Relaxed structures: YSc2InN4

One point defect at a time was put into YSc2InN4: In-on-Sc antisite (site 1 of 2); Y-on-In antisite. The perfect cell has 32 atoms. Its lattice was held, and the atoms relaxed.

A neutral In-on-Sc antisite (site 1 of 2) in YSc2InN4 (P2/m), 32-atom cell, relaxed in r2SCAN (VASP):
{"group": "C2/m", "cell": {"a": 11.45, "b": 6.594, "c": 10.827, "beta": 100.05}, "sites": [["In", "2a", 0, 0, 0], ["In", "4i", 0.1249, 0.5, 0.7473], ["In", "4i", 0.1256, 0, 0.7489], ["N", "4i", 0.0708, 0, 0.3739], ["N", "4i", 0.071, 0.5, 0.3746], ["N", "4i", 0.1783, 0.5, 0.1254], ["N", "4i", 0.1845, 0, 0.1309], ["N", "8j", 0.0577, 0.2532, 0.8721], ["N", "8j", 0.1936, 0.2491, 0.6233], ["Sc", "2b", 0, 0.5, 0], ["Sc", "4i", 0.25, 0, 0.5003], ["Sc", "8j", 0.125, 0.2497, 0.2507], ["Y", "4e", 0.25, 0.25, 0], ["Y", "4h", 0, 0.2496, 0.5]]}

A neutral In-on-Sc antisite (site 1 of 2) in YSc2InN4 (P2/m), 32-atom cell, relaxed in PBE (VASP):
{"group": "C2/m", "cell": {"a": 11.502, "b": 6.62, "c": 10.86, "beta": 100.02}, "sites": [["In", "2a", 0, 0, 0], ["In", "4i", 0.1249, 0.5, 0.7467], ["In", "4i", 0.1256, 0, 0.7489], ["N", "4i", 0.0716, 0, 0.3744], ["N", "4i", 0.0719, 0.5, 0.3753], ["N", "4i", 0.1775, 0.5, 0.1248], ["N", "4i", 0.1844, 0, 0.1311], ["N", "8j", 0.0575, 0.254, 0.8722], ["N", "8j", 0.194, 0.249, 0.6225], ["Sc", "2b", 0, 0.5, 0], ["Sc", "4i", 0.2499, 0, 0.5004], ["Sc", "8j", 0.1251, 0.2497, 0.2509], ["Y", "4e", 0.25, 0.25, 0], ["Y", "4h", 0, 0.2496, 0.5]]}

A neutral Y-on-In antisite in YSc2InN4 (P2/m), 32-atom cell, relaxed in r2SCAN (VASP):
{"group": "C2/m", "cell": {"a": 11.45, "b": 6.594, "c": 10.827, "beta": 100.05}, "sites": [["In", "2d", 0, 0.5, 0.5], ["In", "4i", 0.2499, 0, 0.9995], ["N", "4i", 0.0538, 0.5, 0.8768], ["N", "4i", 0.054, 0, 0.877], ["N", "4i", 0.1933, 0, 0.6234], ["N", "4i", 0.1945, 0.5, 0.6239], ["N", "8j", 0.0696, 0.2499, 0.3714], ["N", "8j", 0.1819, 0.2497, 0.1248], ["Sc", "4f", 0.25, 0.25, 0.5], ["Sc", "4g", 0, 0.25, 0], ["Sc", "4i", 0.1249, 0.5, 0.2502], ["Sc", "4i", 0.1252, 0, 0.2483], ["Y", "2c", 0, 0, 0.5], ["Y", "8j", 0.126, 0.2515, 0.7529]]}

A neutral Y-on-In antisite in YSc2InN4 (P2/m), 32-atom cell, relaxed in PBE (VASP):
{"group": "C2/m", "cell": {"a": 11.502, "b": 6.62, "c": 10.86, "beta": 100.02}, "sites": [["In", "2d", 0, 0.5, 0.5], ["In", "4i", 0.2498, 0, 0.9995], ["N", "4i", 0.0527, 0.5, 0.8759], ["N", "4i", 0.0533, 0, 0.8767], ["N", "4i", 0.193, 0, 0.6233], ["N", "4i", 0.1952, 0.5, 0.6245], ["N", "8j", 0.0699, 0.2489, 0.3711], ["N", "8j", 0.1815, 0.25, 0.1256], ["Sc", "4f", 0.25, 0.25, 0.5], ["Sc", "4g", 0, 0.2499, 0], ["Sc", "4i", 0.1247, 0.5, 0.2502], ["Sc", "4i", 0.1251, 0, 0.2487], ["Y", "2c", 0, 0, 0.5], ["Y", "8j", 0.1261, 0.2515, 0.7529]]}
